Relaxed structures: TaSiC2

In TaSiC2, one Si atom in 8 was replaced by Al, Ga or In. All runs used one cell of 32 atoms, in which the atoms and the lattice relaxed.

TaSiC2 (P63mc), relaxed in PBE (VASP):
{"group": "P6_3mc", "cell": {"a": 3.212, "c": 11.131}, "sites": [["C", "2a", 0, 0, 0.014], ["C", "2b", "1/3", "2/3", 0.239], ["Si", "2a", 0, 0, 0.1888], ["Ta", "2b", "1/3", "2/3", 0.4342]]}

Al substituting for Si in TaSiC2 (P63mc), 1 in 8, relaxed in PBE (VASP):
{"group": "P3m1", "cell": {"a": 6.475, "c": 11.054}, "sites": [["Al", "1a", 0, 0, 0.6903], ["C", "1a", 0, 0, 0.0108], ["C", "1a", 0, 0, 0.5022], ["C", "1b", "1/3", "2/3", 0.7402], ["C", "1c", "2/3", "1/3", 0.2386], ["C", "3d", 0.001, 0.5005, 0.0127], ["C", "3d", 0.1665, 0.333, 0.2382], ["C", "3d", 0.3462, 0.1731, 0.7432], ["C", "3d", 0.501, 0.0021, 0.5147], ["Si", "1a", 0, 0, 0.1862], ["Si", "3d", 0.0001, 0.5, 0.1886], ["Si", "3d", 0.502, 0.004, 0.6911], ["Ta", "1b", "1/3", "2/3", 0.9344], ["Ta", "1c", "2/3", "1/3", 0.4357], ["Ta", "3d", 0.1686, 0.3372, 0.4347], ["Ta", "3d", 0.3357, 0.1679, 0.9333]]}

Al substituting for Si in TaSiC2 (P63mc), 1 in 8, relaxed in r2SCAN (VASP):
{"group": "P3m1", "cell": {"a": 6.456, "c": 10.989}, "sites": [["Al", "1a", 0, 0, 0.69], ["C", "1a", 0, 0, 0.0111], ["C", "1a", 0, 0, 0.5027], ["C", "1b", "1/3", "2/3", 0.7403], ["C", "1c", "2/3", "1/3", 0.2385], ["C", "3d", 0.0009, 0.5004, 0.0126], ["C", "3d", 0.1666, 0.3331, 0.2382], ["C", "3d", 0.3461, 0.173, 0.7432], ["C", "3d", 0.5011, 0.0023, 0.5147], ["Si", "1a", 0, 0, 0.186], ["Si", "3d", 0.0001, 0.5001, 0.1879], ["Si", "3d", 0.5022, 0.0043, 0.6905], ["Ta", "1b", "1/3", "2/3", 0.9349], ["Ta", "1c", "2/3", "1/3", 0.4361], ["Ta", "3d", 0.1685, 0.3369, 0.4353], ["Ta", "3d", 0.3354, 0.1677, 0.9337]]}

Ga substituting for Si in TaSiC2 (P63mc), 1 in 8, relaxed in PBE (VASP):
{"group": "P3m1", "cell": {"a": 6.479, "c": 11.072}, "sites": [["C", "1a", 0, 0, 0.0112], ["C", "1a", 0, 0, 0.4997], ["C", "1b", "1/3", "2/3", 0.7402], ["C", "1c", "2/3", "1/3", 0.2389], ["C", "3d", 0.0009, 0.5005, 0.0128], ["C", "3d", 0.1666, 0.3333, 0.2381], ["C", "3d", 0.35, 0.175, 0.7437], ["C", "3d", 0.5008, 0.0016, 0.5145], ["Ga", "1a", 0, 0, 0.6928], ["Si", "1a", 0, 0, 0.1864], ["Si", "3d", 0.0001, 0.5001, 0.1885], ["Si", "3d", 0.5018, 0.0037, 0.6907], ["Ta", "1b", "1/3", "2/3", 0.9345], ["Ta", "1c", "2/3", "1/3", 0.4358], ["Ta", "3d", 0.1687, 0.3373, 0.434], ["Ta", "3d", 0.3356, 0.1678, 0.9339]]}

Ga substituting for Si in TaSiC2 (P63mc), 1 in 8, relaxed in r2SCAN (VASP):
{"group": "P3m1", "cell": {"a": 6.46, "c": 11.004}, "sites": [["C", "1a", 0, 0, 0.0115], ["C", "1a", 0, 0, 0.5005], ["C", "1b", "1/3", "2/3", 0.7402], ["C", "1c", "2/3", "1/3", 0.2388], ["C", "3d", 0.0007, 0.5004, 0.0127], ["C", "3d", 0.1667, 0.3334, 0.2381], ["C", "3d", 0.3498, 0.1749, 0.7435], ["C", "3d", 0.5009, 0.0017, 0.5145], ["Ga", "1a", 0, 0, 0.6923], ["Si", "1a", 0, 0, 0.1862], ["Si", "3d", 0.0002, 0.5001, 0.1878], ["Si", "3d", 0.502, 0.0039, 0.6902], ["Ta", "1b", "1/3", "2/3", 0.935], ["Ta", "1c", "2/3", "1/3", 0.4362], ["Ta", "3d", 0.1684, 0.3369, 0.4347], ["Ta", "3d", 0.3352, 0.1676, 0.9342]]}

In substituting for Si in TaSiC2 (P63mc), 1 in 8, relaxed in PBE (VASP):
{"group": "P3m1", "cell": {"a": 6.521, "c": 11.109}, "sites": [["C", "1a", 0, 0, 0.0115], ["C", "1a", 0, 0, 0.4836], ["C", "1b", "1/3", "2/3", 0.7415], ["C", "1c", "2/3", "1/3", 0.2392], ["C", "3d", 0.0021, 0.501, 0.0131], ["C", "3d", 0.167, 0.334, 0.2372], ["C", "3d", 0.3652, 0.1826, 0.7486], ["C", "3d", 0.5017, 0.0033, 0.5157], ["In", "1a", 0, 0, 0.6867], ["Si", "1a", 0, 0, 0.1856], ["Si", "3d", 0.5, 0, 0.1885], ["Si", "3d", 0.5025, 0.0051, 0.6916], ["Ta", "1b", "1/3", "2/3", 0.9353], ["Ta", "1c", "2/3", "1/3", 0.437], ["Ta", "3d", 0.1719, 0.3438, 0.4318], ["Ta", "3d", 0.3369, 0.1684, 0.9361]]}

In substituting for Si in TaSiC2 (P63mc), 1 in 8, relaxed in r2SCAN (VASP):
{"group": "P3m1", "cell": {"a": 6.502, "c": 11.043}, "sites": [["C", "1a", 0, 0, 0.0117], ["C", "1a", 0, 0, 0.4844], ["C", "1b", "1/3", "2/3", 0.7415], ["C", "1c", "2/3", "1/3", 0.2391], ["C", "3d", 0.0018, 0.5009, 0.013], ["C", "3d", 0.1671, 0.3342, 0.2372], ["C", "3d", 0.3651, 0.1826, 0.7484], ["C", "3d", 0.5018, 0.0036, 0.5156], ["In", "1a", 0, 0, 0.6868], ["Si", "1a", 0, 0, 0.1855], ["Si", "3d", 0.0001, 0.5, 0.1878], ["Si", "3d", 0.5028, 0.0056, 0.6912], ["Ta", "1b", "1/3", "2/3", 0.9358], ["Ta", "1c", "2/3", "1/3", 0.4373], ["Ta", "3d", 0.1717, 0.3433, 0.4324], ["Ta", "3d", 0.3365, 0.1683, 0.9364]]}
